Relaxed structures: Mn2AgSnSe4

In Mn2AgSnSe4, every Se atom was replaced by S or Te. Each began in the structure of Mn2AgSnSe4, and the atoms and the lattice relaxed within its symmetry.

Mn2AgSnS4 (started in I-4), spin-polarized, relaxed in PBEsol (VASP):
{"group": "I-42m", "cell": {"a": 5.52, "c": 11.422}, "sites": [["Ag", "2a", 0, 0, 0], ["Mn", "4d", 0, 0.5, 0.25], ["S", "8i", 0.2435, 0.2435, 0.8587], ["Sn", "2b", 0, 0, 0.5]]}

Mn2AgSnTe4 (I-42m), spin-polarized, relaxed in PBEsol (VASP):
{"group": "I-42m", "cell": {"a": 6.312, "c": 12.516}, "sites": [["Ag", "2a", 0, 0, 0], ["Mn", "4d", 0, 0.5, 0.25], ["Sn", "2b", 0, 0, 0.5], ["Te", "8i", 0.2384, 0.2384, 0.8621]]}

Mn2AgSnTe4 (I-42m), held on the lattice of Mn2AgSnSe4, spin-polarized, relaxed in r2SCAN (VASP):
{"group": "I-42m", "cell": {"a": 6.004, "c": 12.048}, "sites": [["Ag", "2a", 0, 0, 0], ["Mn", "4d", 0, 0.5, 0.25], ["Sn", "2b", 0, 0, 0.5], ["Te", "8i", 0.2404, 0.2404, 0.8639]]}

Mn2AgSnTe4 (I-42m), held on the lattice of Mn2AgSnSe4, spin-polarized, relaxed in PBEsol (VASP):
{"group": "I-42m", "cell": {"a": 5.864, "c": 11.857}, "sites": [["Ag", "2a", 0, 0, 0], ["Mn", "4d", 0, 0.5, 0.25], ["Sn", "2b", 0, 0, 0.5], ["Te", "8i", 0.2393, 0.2393, 0.8598]]}
